Crystal record: Cd4ScAlO7 (P63/mmc)

Cd4ScAlO7 was built from Zn4InAlO7 (P63/mmc; itself made from Zn4InGaO7 by substitution) by replacing In by Sc, then replacing Zn by Cd.

The geometry is from r2SCAN (VASP, 520 eV cutoff) under symmetry constraints. Single-point runs followed with the hybrid HSE06 (VASP). Values from PBEsol (VASP) and the machine-learned potential SevenNet-0 follow a separate relaxation.

Computing times, on virtual CPUs of a shared Intel Xeon server
Method | k-points | One run
r2SCAN (VASP) | 7×7×1 | not given
r2SCAN (GPAW) | 7×7×1 | 17 min on 8 CPUs
PBEsol (VASP) | 7×7×1 | not given
rSCAN (GPAW) | 7×7×1 | 16 min on 8 CPUs
HSE06 (VASP) | 4×4×1 | not given
SevenNet-0 | n/a | under 1 s on 1 CPU
One run is the wall time to compute the 26-atom cell from scratch, at fixed geometry with those k-points, plus any analysis of its bands, orbitals and charges, which differs between methods.

data_Cd4ScAlO7
_symmetry_space_group_name_H-M 'P63/mmc'
_symmetry_Int_Tables_number 194
_cell_length_a 3.408
_cell_length_b 3.408
_cell_length_c 35.976
_cell_angle_alpha 90
_cell_angle_beta 90
_cell_angle_gamma 120
loop_
_atom_site_label
_atom_site_fract_x
_atom_site_fract_y
_atom_site_fract_z
O1 0.6667 0.3333 0.027
O2 0 0 0.1133
O3 0.6667 0.3333 0.1988
O4 0 0 0.25
Al1 0.6667 0.3333 0.25
Cd1 0.6667 0.3333 0.0882
Cd2 0 0 0.1744
Sc1 0 0 0

Sc has 6 O at 2.19 Å; Al has 5 O at 1.84 to 1.97 Å; Cd has 4 O at 2.15 to 2.20 Å.

Property | r2SCAN | HSE06 | PBEsol | SevenNet-0
Band gap (eV) | 0.72 | 1.74 | 0.33 | n/a
Formation energy (eV/atom) | −2.035 | n/a | −1.852 | −1.827
Volume per atom (Å³) | 13.92 | n/a | 13.78 | 14.38
Bulk modulus (GPa) | n/a | n/a | n/a | 117
Harmonic-mean electron mass (m_e) | 0.242 | n/a | 0.176 | n/a
Harmonic-mean hole mass (m_e) | 4.35 | n/a | 4.18 | n/a

In r2SCAN the gap is indirect; the valence edge is mainly O p; the conduction edge is mainly Cd s and O s.

At 0 K, SevenNet-0 finds no imaginary vibration at the zone centre.